Computed properties of La3FeO6 (P3m1)

La3FeO6 was derived from La3YO6 (P3m1; itself made from La2O3 by substitution) by replacing Y by Lu, then replacing Lu by Fe.

How was it computed?
Structure relaxed by PBE in the program VASP. Also run on that structure: r2SCAN (VASP). Relaxed separately: the machine-learned potential SevenNet-l3i5.

Computing times, on virtual CPUs of a shared server
Method | k-points | One run
PBE (VASP) | 9×9×3 | 5.1 min on 4 CPUs
r2SCAN (VASP) | 9×9×3 | 13 min on 4 CPUs
SevenNet-l3i5 | n/a | 1.5 s on 1 CPU
One run is the wall time to compute the 10-atom cell from scratch, at fixed geometry with those k-points, plus any analysis of its bands, orbitals and charges, which differs between methods.

A machine-learned potential finds that this structure, once disturbed, distorts and gains at least 131 meV per atom. The spins were started parallel, and another order may lie lower.

What does the calculation predict?
Property | PBE | SevenNet-l3i5 | r2SCAN
Band gap (eV) | 0.82 | n/a | 1.39
Formation energy (eV/atom) | −2.726 | n/a | n/a
Spin moment per atom (μB) | 0.50 | n/a | 0.50
Volume per atom (Å³) | 15.10 | 15.14 | n/a

In PBE the valence edge is mainly O p and Fe d; the conduction edge is mainly Fe d. In Quantum ESPRESSO, PBE gives a band gap of 0.99 eV.

What is known of its stability?
At 0 K, SevenNet-l3i5 finds it unstable, with imaginary vibration at the zone centre (down to 107i cm⁻¹).

Where are the atoms?
data_La3FeO6
_symmetry_space_group_name_H-M 'P3m1'
_symmetry_Int_Tables_number 156
_cell_length_a 3.866
_cell_length_b 3.866
_cell_length_c 11.668
_cell_angle_alpha 90
_cell_angle_beta 90
_cell_angle_gamma 120
loop_
_atom_site_label
_atom_site_fract_x
_atom_site_fract_y
_atom_site_fract_z
O1 0.3333 0.6667 0.2047
O2 0 0 0.3508
O3 0.6667 0.3333 0.0222
O4 0.3333 0.6667 0.6621
O5 0 0 0.8225
O6 0.6667 0.3333 0.4828
Fe1 0.3333 0.6667 0.3673
La1 0 0 0.1347
La2 0.3333 0.6667 0.8655
La3 0 0 0.5875